Crystal record: TaVSe5 (Pmc21)

This crystal was modelled from TaNbO5 (Pm; itself made from Ta2O5 by substitution) by replacing Nb by V, then replacing O by Se.

How was it computed?
The geometry is from PBEsol (VASP, 520 eV cutoff) under symmetry constraints. Single-point runs followed with LAK (VASP).

Computing times, on virtual CPUs of a shared server
Method | k-points | One run
PBEsol (VASP) | 4×7×4 | 6.7 min on 8 CPUs
LAK (VASP) | 4×7×4 | 11 min on 16 CPUs
One run is the wall time to compute the 14-atom cell from scratch, at fixed geometry with those k-points, plus any analysis of its bands, orbitals and charges, which differs between methods.

A machine-learned potential finds that this structure, once disturbed, distorts and gains at least 96 meV per atom. The density of states is a broadened average over interpolated bands, and can be 20% or more from the value at the Fermi level itself. The spins were started parallel, and another order may lie lower.

Where are the atoms?
The crystal is orthorhombic (Pmc21). Its primitive cell in extended XYZ format, in Å:
14
Lattice="7.8809 0 0 0 4.5759 0 0 0 9.2586" pbc="T T T"
Se 0.632 2.288 1.423
Se 7.458 2.288 6.562
Se 3.517 2.288 4.68
Se 4.572 2.288 0.561
Se 5.799 0 3.298
Se 1.058 0 4.659
Se 1.858 0 7.945
Se 4.998 0 6.584
Se 6.72 0 9.2
Se 2.78 0 2.043
V 7.537 0 6.899
V 3.596 0 4.344
Ta 0.059 0 2.377
Ta 4 0 8.866

What does the calculation predict?
Property | PBEsol | LAK
Formation energy (eV/atom) | −0.327 | n/a
Spin moment per atom (μB) | 0.11 | 0.10
Volume per atom (Å³) | 23.85 | n/a
Density of states within 0.4 eV of E_F (states/eV per atom) | 0.52 | 0.38

It has no band gap in PBEsol, and the states at the Fermi level are mainly Se p and V d.